Relaxed structures: HfZrNb2O8

A uniaxial stress strained HfZrNb2O8 along [001]. Positive strain is tensile. Indices refer to the conventional cell of the ordered crystal (P2/m). The atoms and the rest of the lattice relaxed, so that the only stress is the imposed one.

HfZrNb2O8 (P2/m), -1.6% uniaxial strain along [001], relaxed in PBE (VASP):
{"group": "P2/m", "cell": {"a": 6.095, "b": 3.589, "c": 6.226, "beta": 109.52}, "sites": [["Hf", "1g", 0.5, 0, 0.5], ["Nb", "1a", 0, 0, 0], ["Nb", "1f", 0, 0.5, 0.5], ["O", "2m", 0.1186, 0, 0.3734], ["O", "2m", 0.3731, 0, 0.127], ["O", "2n", 0.1143, 0.5, 0.8707], ["O", "2n", 0.3732, 0.5, 0.6228], ["Zr", "1e", 0.5, 0.5, 0]]}

HfZrNb2O8 (P2/m), -0.8% uniaxial strain along [001], relaxed in PBE (VASP):
{"group": "P2/m", "cell": {"a": 6.144, "b": 3.578, "c": 6.202, "beta": 109.47}, "sites": [["Hf", "1g", 0.5, 0, 0.5], ["Nb", "1a", 0, 0, 0], ["Nb", "1f", 0, 0.5, 0.5], ["O", "2m", 0.12, 0, 0.3739], ["O", "2m", 0.3721, 0, 0.1263], ["O", "2n", 0.1159, 0.5, 0.8714], ["O", "2n", 0.3722, 0.5, 0.6223], ["Zr", "1e", 0.5, 0.5, 0]]}

HfZrNb2O8 (P2/m), +0.8% uniaxial strain along [001], relaxed in PBE (VASP):
{"group": "P2/m", "cell": {"a": 6.156, "b": 3.558, "c": 6.243, "beta": 109.38}, "sites": [["Hf", "1g", 0.5, 0, 0.5], ["Nb", "1a", 0, 0, 0], ["Nb", "1e", 0.5, 0.5, 0], ["O", "2m", 0.1253, 0, 0.3703], ["O", "2m", 0.3747, 0, 0.1224], ["O", "2n", 0.1273, 0.5, 0.8811], ["O", "2n", 0.3788, 0.5, 0.6295], ["Zr", "1f", 0, 0.5, 0.5]]}

HfZrNb2O8 (P2/m), +1.6% uniaxial strain along [001], relaxed in PBE (VASP):
{"group": "P2/m", "cell": {"a": 6.136, "b": 3.549, "c": 6.293, "beta": 109.34}, "sites": [["Hf", "1g", 0.5, 0, 0.5], ["Nb", "1a", 0, 0, 0], ["Nb", "1e", 0.5, 0.5, 0], ["O", "2m", 0.1248, 0, 0.3696], ["O", "2m", 0.3751, 0, 0.1234], ["O", "2n", 0.1267, 0.5, 0.8798], ["O", "2n", 0.3792, 0.5, 0.6302], ["Zr", "1f", 0, 0.5, 0.5]]}

HfZrNb2O8 (P2/m), +1.6% uniaxial strain along [001], other dimensions held, relaxed in PBE (VASP):
{"group": "P2/m", "cell": {"a": 6.19, "b": 3.568, "c": 6.293, "beta": 109.71}, "sites": [["Hf", "1g", 0.5, 0, 0.5], ["Nb", "1a", 0, 0, 0], ["Nb", "1e", 0.5, 0.5, 0], ["O", "2m", 0.1251, 0, 0.3703], ["O", "2m", 0.3746, 0, 0.1224], ["O", "2n", 0.1274, 0.5, 0.8809], ["O", "2n", 0.379, 0.5, 0.6295], ["Zr", "1f", 0, 0.5, 0.5]]}
